Relaxed structures: W2MoGeC4

Biaxial strain was applied to W2MoGeC4 in the (11-20) plane. Positive strain is tensile. Indices refer to the conventional cell of the ordered crystal (P3m1). The atoms and the rest of the lattice relaxed, so that the only stress is the imposed one.

W2MoGeC4 (P3m1), relaxed in HSE03:
{"group": "P3m1", "cell": {"a": 3.156, "c": 11.539}, "sites": [["C", "1a", 0, 0, 0.76], ["C", "1b", "1/3", "2/3", 0.5104], ["C", "1b", "1/3", "2/3", 0.9966], ["C", "1c", "2/3", "1/3", 0.2572], ["Ge", "1a", 0, 0, 0.9405], ["Mo", "1b", "1/3", "2/3", 0.177], ["W", "1b", "1/3", "2/3", 0.682], ["W", "1c", "2/3", "1/3", 0.4284]]}

W2MoGeC4 (P3m1), -1% biaxial strain in the (11-20) plane, relaxed in r2SCAN:
{"group": "Cm", "cell": {"a": 5.443, "b": 3.21, "c": 11.415, "beta": 90.0}, "sites": [["C", "2a", 0.1711, 0.5, 0.2564], ["C", "2a", 0.3287, 0, 0.5094], ["C", "2a", 0.3343, 0, 0.9958], ["C", "2a", 0.499, 0.5, 0.7604], ["Ge", "2a", 0.4985, 0.5, 0.9398], ["Mo", "2a", 0.3331, 0, 0.1782], ["W", "2a", 0.1666, 0.5, 0.4294], ["W", "2a", 0.3353, 0, 0.6827]]}

W2MoGeC4 (P3m1), -1% biaxial strain in the (11-20) plane, relaxed in PBEsol:
{"group": "Cm", "cell": {"a": 5.4, "b": 3.187, "c": 11.439, "beta": 90.0}, "sites": [["C", "2a", 0.0001, 0, 0.7615], ["C", "2a", 0.1734, 0.5, 0.256], ["C", "2a", 0.3245, 0, 0.5094], ["C", "2a", 0.3352, 0, 0.9974], ["Ge", "2a", 0.4991, 0.5, 0.9397], ["Mo", "2a", 0.3347, 0, 0.1774], ["W", "2a", 0.1634, 0.5, 0.4282], ["W", "2a", 0.3362, 0, 0.6823]]}

W2MoGeC4 (P3m1), -1% biaxial strain in the (11-20) plane, relaxed in r2SCAN+rVV10:
{"group": "Cm", "cell": {"a": 5.428, "b": 3.201, "c": 11.408, "beta": 90.0}, "sites": [["C", "2a", 0.171, 0.5, 0.2564], ["C", "2a", 0.3286, 0, 0.5096], ["C", "2a", 0.3342, 0, 0.9958], ["C", "2a", 0.4993, 0.5, 0.7608], ["Ge", "2a", 0.4983, 0.5, 0.9396], ["Mo", "2a", 0.3331, 0, 0.1778], ["W", "2a", 0.1665, 0.5, 0.4293], ["W", "2a", 0.3357, 0, 0.6828]]}

W2MoGeC4 (P3m1), -1% biaxial strain in the (11-20) plane, relaxed in HSE03:
{"group": "Cm", "cell": {"a": 5.412, "b": 3.192, "c": 11.418, "beta": 90.0}, "sites": [["C", "2a", 0.1705, 0.5, 0.2565], ["C", "2a", 0.3297, 0, 0.51], ["C", "2a", 0.3341, 0, 0.9962], ["C", "2a", 0.4992, 0.5, 0.7602], ["Ge", "2a", 0.4982, 0.5, 0.9404], ["Mo", "2a", 0.3325, 0, 0.1774], ["W", "2a", 0.1673, 0.5, 0.4287], ["W", "2a", 0.3352, 0, 0.6824]]}

W2MoGeC4 (P3m1), -1% biaxial strain in the (11-20) plane, relaxed in HSE06:
{"group": "Cm", "cell": {"a": 5.404, "b": 3.187, "c": 11.426, "beta": 90.0}, "sites": [["C", "2a", 0.1701, 0.5, 0.2567], ["C", "2a", 0.33, 0, 0.5103], ["C", "2a", 0.3342, 0, 0.9959], ["C", "2a", 0.4993, 0.5, 0.7602], ["Ge", "2a", 0.4982, 0.5, 0.9405], ["Mo", "2a", 0.3321, 0, 0.1772], ["W", "2a", 0.1676, 0.5, 0.4287], ["W", "2a", 0.3351, 0, 0.6824]]}

W2MoGeC4 (P3m1), -0.5% biaxial strain in the (11-20) plane, relaxed in r2SCAN:
{"group": "Cm", "cell": {"a": 5.471, "b": 3.192, "c": 11.473, "beta": 90.0}, "sites": [["C", "2a", 0.1689, 0.5, 0.2567], ["C", "2a", 0.3311, 0, 0.5096], ["C", "2a", 0.3337, 0, 0.996], ["C", "2a", 0.4995, 0.5, 0.7602], ["Ge", "2a", 0.4992, 0.5, 0.9398], ["Mo", "2a", 0.3332, 0, 0.178], ["W", "2a", 0.1668, 0.5, 0.4292], ["W", "2a", 0.3343, 0, 0.6825]]}

W2MoGeC4 (P3m1), -0.5% biaxial strain in the (11-20) plane, relaxed in PBEsol:
{"group": "Cm", "cell": {"a": 5.427, "b": 3.168, "c": 11.497, "beta": 90.0}, "sites": [["C", "2a", 0.0001, 0, 0.7614], ["C", "2a", 0.1699, 0.5, 0.2563], ["C", "2a", 0.3292, 0, 0.5096], ["C", "2a", 0.3341, 0, 0.9977], ["Ge", "2a", 0.4993, 0.5, 0.9397], ["Mo", "2a", 0.3339, 0, 0.1771], ["W", "2a", 0.1654, 0.5, 0.4281], ["W", "2a", 0.3348, 0, 0.6821]]}

W2MoGeC4 (P3m1), -0.5% biaxial strain in the (11-20) plane, relaxed in r2SCAN+rVV10:
{"group": "Cm", "cell": {"a": 5.455, "b": 3.183, "c": 11.466, "beta": 90.0}, "sites": [["C", "2a", 0.1687, 0.5, 0.2567], ["C", "2a", 0.3311, 0, 0.5098], ["C", "2a", 0.3337, 0, 0.996], ["C", "2a", 0.4997, 0.5, 0.7607], ["Ge", "2a", 0.4991, 0.5, 0.9396], ["Mo", "2a", 0.3331, 0, 0.1776], ["W", "2a", 0.1668, 0.5, 0.4291], ["W", "2a", 0.3345, 0, 0.6826]]}

W2MoGeC4 (P3m1), -0.5% biaxial strain in the (11-20) plane, relaxed in HSE03:
{"group": "Cm", "cell": {"a": 5.439, "b": 3.175, "c": 11.476, "beta": 90.0}, "sites": [["C", "2a", 0.1685, 0.5, 0.2568], ["C", "2a", 0.3319, 0, 0.5101], ["C", "2a", 0.3337, 0, 0.9964], ["C", "2a", 0.4994, 0.5, 0.7601], ["Ge", "2a", 0.4989, 0.5, 0.9405], ["Mo", "2a", 0.3327, 0, 0.1773], ["W", "2a", 0.1674, 0.5, 0.4285], ["W", "2a", 0.3341, 0, 0.6822]]}

W2MoGeC4 (P3m1), -0.5% biaxial strain in the (11-20) plane, relaxed in HSE06:
{"group": "Cm", "cell": {"a": 5.432, "b": 3.172, "c": 11.484, "beta": 90.0}, "sites": [["C", "2a", 0.1686, 0.5, 0.257], ["C", "2a", 0.332, 0, 0.5104], ["C", "2a", 0.3336, 0, 0.9962], ["C", "2a", 0.4992, 0.5, 0.76], ["Ge", "2a", 0.4988, 0.5, 0.9406], ["Mo", "2a", 0.3325, 0, 0.1771], ["W", "2a", 0.1678, 0.5, 0.4285], ["W", "2a", 0.334, 0, 0.6822]]}

W2MoGeC4 (P3m1), +0.5% biaxial strain in the (11-20) plane, relaxed in r2SCAN:
{"group": "Cm", "cell": {"a": 5.526, "b": 3.157, "c": 11.588, "beta": 90.0}, "sites": [["C", "2a", 0.1646, 0.5, 0.4901], ["C", "2a", 0.1669, 0.5, 0.0036], ["C", "2a", 0.3355, 0, 0.7427], ["C", "2a", 0.4995, 0.5, 0.2402], ["Ge", "2a", 0.4991, 0.5, 0.0601], ["Mo", "2a", 0.1665, 0.5, 0.8224], ["W", "2a", 0.1676, 0.5, 0.3179], ["W", "2a", 0.3335, 0, 0.5711]]}

W2MoGeC4 (P3m1), +0.5% biaxial strain in the (11-20) plane, relaxed in PBEsol:
{"group": "Cm", "cell": {"a": 5.481, "b": 3.13, "c": 11.613, "beta": 90.0}, "sites": [["C", "2a", 0.1635, 0.5, 0.49], ["C", "2a", 0.1672, 0.5, 0.0018], ["C", "2a", 0.336, 0, 0.7431], ["C", "2a", 0.4999, 0.5, 0.2388], ["Ge", "2a", 0.4992, 0.5, 0.0603], ["Mo", "2a", 0.1669, 0.5, 0.8234], ["W", "2a", 0.1679, 0.5, 0.3182], ["W", "2a", 0.3328, 0, 0.5723]]}

W2MoGeC4 (P3m1), +0.5% biaxial strain in the (11-20) plane, relaxed in r2SCAN+rVV10:
{"group": "Cm", "cell": {"a": 5.51, "b": 3.148, "c": 11.581, "beta": 90.0}, "sites": [["C", "2a", 0.1645, 0.5, 0.4899], ["C", "2a", 0.167, 0.5, 0.0036], ["C", "2a", 0.3355, 0, 0.7427], ["C", "2a", 0.4997, 0.5, 0.2396], ["Ge", "2a", 0.4991, 0.5, 0.0603], ["Mo", "2a", 0.1665, 0.5, 0.8228], ["W", "2a", 0.1677, 0.5, 0.3179], ["W", "2a", 0.3334, 0, 0.5713]]}

W2MoGeC4 (P3m1), +0.5% biaxial strain in the (11-20) plane, relaxed in HSE03:
{"group": "Cm", "cell": {"a": 5.494, "b": 3.139, "c": 11.591, "beta": 90.0}, "sites": [["C", "2a", 0.1649, 0.5, 0.4896], ["C", "2a", 0.167, 0.5, 0.0031], ["C", "2a", 0.3352, 0, 0.7426], ["C", "2a", 0.4996, 0.5, 0.2403], ["Ge", "2a", 0.4991, 0.5, 0.0593], ["Mo", "2a", 0.1663, 0.5, 0.823], ["W", "2a", 0.1675, 0.5, 0.3183], ["W", "2a", 0.3337, 0, 0.5719]]}

W2MoGeC4 (P3m1), +0.5% biaxial strain in the (11-20) plane, relaxed in HSE06:
{"group": "Cm", "cell": {"a": 5.486, "b": 3.135, "c": 11.599, "beta": 90.0}, "sites": [["C", "2a", 0.1647, 0.5, 0.4893], ["C", "2a", 0.1671, 0.5, 0.0033], ["C", "2a", 0.3354, 0, 0.7424], ["C", "2a", 0.4996, 0.5, 0.2403], ["Ge", "2a", 0.4992, 0.5, 0.0592], ["Mo", "2a", 0.1663, 0.5, 0.8232], ["W", "2a", 0.1674, 0.5, 0.3183], ["W", "2a", 0.3336, 0, 0.572]]}

W2MoGeC4 (P3m1), +1% biaxial strain in the (11-20) plane, relaxed in r2SCAN:
{"group": "Cm", "cell": {"a": 5.553, "b": 3.141, "c": 11.646, "beta": 90.0}, "sites": [["C", "2a", 0.1628, 0.5, 0.4899], ["C", "2a", 0.1671, 0.5, 0.0033], ["C", "2a", 0.3374, 0, 0.7424], ["C", "2a", 0.4992, 0.5, 0.2404], ["Ge", "2a", 0.4982, 0.5, 0.06], ["Mo", "2a", 0.1663, 0.5, 0.8225], ["W", "2a", 0.1685, 0.5, 0.3182], ["W", "2a", 0.3338, 0, 0.5713]]}

W2MoGeC4 (P3m1), +1% biaxial strain in the (11-20) plane, relaxed in PBEsol:
{"group": "Cm", "cell": {"a": 5.509, "b": 3.114, "c": 11.671, "beta": 90.0}, "sites": [["C", "2a", 0.1609, 0.5, 0.4899], ["C", "2a", 0.1676, 0.5, 0.0015], ["C", "2a", 0.3383, 0, 0.7429], ["C", "2a", 0.4997, 0.5, 0.239], ["Ge", "2a", 0.4983, 0.5, 0.0603], ["Mo", "2a", 0.167, 0.5, 0.8235], ["W", "2a", 0.1691, 0.5, 0.3185], ["W", "2a", 0.3324, 0, 0.5725]]}

W2MoGeC4 (P3m1), +1% biaxial strain in the (11-20) plane, relaxed in r2SCAN+rVV10:
{"group": "Cm", "cell": {"a": 5.537, "b": 3.132, "c": 11.639, "beta": 90.0}, "sites": [["C", "2a", 0.1626, 0.5, 0.4898], ["C", "2a", 0.1672, 0.5, 0.0033], ["C", "2a", 0.3374, 0, 0.7425], ["C", "2a", 0.4993, 0.5, 0.2398], ["Ge", "2a", 0.4982, 0.5, 0.0602], ["Mo", "2a", 0.1663, 0.5, 0.8229], ["W", "2a", 0.1687, 0.5, 0.3181], ["W", "2a", 0.3336, 0, 0.5715]]}

W2MoGeC4 (P3m1), +1% biaxial strain in the (11-20) plane, relaxed in HSE03:
{"group": "Cm", "cell": {"a": 5.521, "b": 3.125, "c": 11.649, "beta": 90.0}, "sites": [["C", "2a", 0.163, 0.5, 0.4895], ["C", "2a", 0.1674, 0.5, 0.0028], ["C", "2a", 0.3371, 0, 0.7424], ["C", "2a", 0.4993, 0.5, 0.2406], ["Ge", "2a", 0.4984, 0.5, 0.0591], ["Mo", "2a", 0.1662, 0.5, 0.823], ["W", "2a", 0.1682, 0.5, 0.3186], ["W", "2a", 0.3337, 0, 0.5721]]}

W2MoGeC4 (P3m1), +1% biaxial strain in the (11-20) plane, relaxed in HSE06:
{"group": "Cm", "cell": {"a": 5.514, "b": 3.12, "c": 11.657, "beta": 90.0}, "sites": [["C", "2a", 0.1626, 0.5, 0.4893], ["C", "2a", 0.1676, 0.5, 0.003], ["C", "2a", 0.3376, 0, 0.7422], ["C", "2a", 0.4992, 0.5, 0.2406], ["Ge", "2a", 0.4985, 0.5, 0.059], ["Mo", "2a", 0.1663, 0.5, 0.8232], ["W", "2a", 0.168, 0.5, 0.3186], ["W", "2a", 0.3336, 0, 0.5722]]}

W2MoGeC4 (P3m1), +1% biaxial strain in the (11-20) plane, other dimensions held, relaxed in r2SCAN:
{"group": "Cm", "cell": {"a": 5.553, "b": 3.174, "c": 11.646, "beta": 90.0}, "sites": [["C", "2a", 0.1649, 0.5, 0.4904], ["C", "2a", 0.1669, 0.5, 0.0032], ["C", "2a", 0.3352, 0, 0.7423], ["C", "2a", 0.4995, 0.5, 0.2414], ["Ge", "2a", 0.4992, 0.5, 0.0596], ["Mo", "2a", 0.1664, 0.5, 0.8218], ["W", "2a", 0.1675, 0.5, 0.3183], ["W", "2a", 0.3337, 0, 0.571]]}

W2MoGeC4 (P3m1), +1% biaxial strain in the (11-20) plane, other dimensions held, relaxed in PBEsol:
{"group": "Cm", "cell": {"a": 5.509, "b": 3.149, "c": 11.671, "beta": 90.0}, "sites": [["C", "2a", 0.1643, 0.5, 0.4903], ["C", "2a", 0.167, 0.5, 0.0014], ["C", "2a", 0.3355, 0, 0.7428], ["C", "2a", 0.4998, 0.5, 0.24], ["Ge", "2a", 0.4992, 0.5, 0.0599], ["Mo", "2a", 0.1667, 0.5, 0.8228], ["W", "2a", 0.1677, 0.5, 0.3186], ["W", "2a", 0.3332, 0, 0.5722]]}

W2MoGeC4 (P3m1), +1% biaxial strain in the (11-20) plane, other dimensions held, relaxed in r2SCAN+rVV10:
{"group": "Cm", "cell": {"a": 5.537, "b": 3.165, "c": 11.639, "beta": 90.0}, "sites": [["C", "2a", 0.1649, 0.5, 0.4902], ["C", "2a", 0.1669, 0.5, 0.0032], ["C", "2a", 0.3352, 0, 0.7424], ["C", "2a", 0.4996, 0.5, 0.2407], ["Ge", "2a", 0.4991, 0.5, 0.0599], ["Mo", "2a", 0.1664, 0.5, 0.8222], ["W", "2a", 0.1676, 0.5, 0.3182], ["W", "2a", 0.3336, 0, 0.5712]]}

W2MoGeC4 (P3m1), +1% biaxial strain in the (11-20) plane, other dimensions held, relaxed in HSE03:
{"group": "Cm", "cell": {"a": 5.521, "b": 3.156, "c": 11.649, "beta": 90.0}, "sites": [["C", "2a", 0.165, 0.5, 0.4898], ["C", "2a", 0.167, 0.5, 0.0028], ["C", "2a", 0.3352, 0, 0.7423], ["C", "2a", 0.4995, 0.5, 0.2415], ["Ge", "2a", 0.4992, 0.5, 0.0588], ["Mo", "2a", 0.1663, 0.5, 0.8224], ["W", "2a", 0.1673, 0.5, 0.3186], ["W", "2a", 0.3337, 0, 0.5718]]}

W2MoGeC4 (P3m1), +1% biaxial strain in the (11-20) plane, other dimensions held, relaxed in HSE06:
{"group": "Cm", "cell": {"a": 5.514, "b": 3.152, "c": 11.657, "beta": 90.0}, "sites": [["C", "2a", 0.1648, 0.5, 0.4895], ["C", "2a", 0.1671, 0.5, 0.003], ["C", "2a", 0.3354, 0, 0.7421], ["C", "2a", 0.4995, 0.5, 0.2415], ["Ge", "2a", 0.4993, 0.5, 0.0587], ["Mo", "2a", 0.1664, 0.5, 0.8226], ["W", "2a", 0.1672, 0.5, 0.3187], ["W", "2a", 0.3337, 0, 0.5719]]}
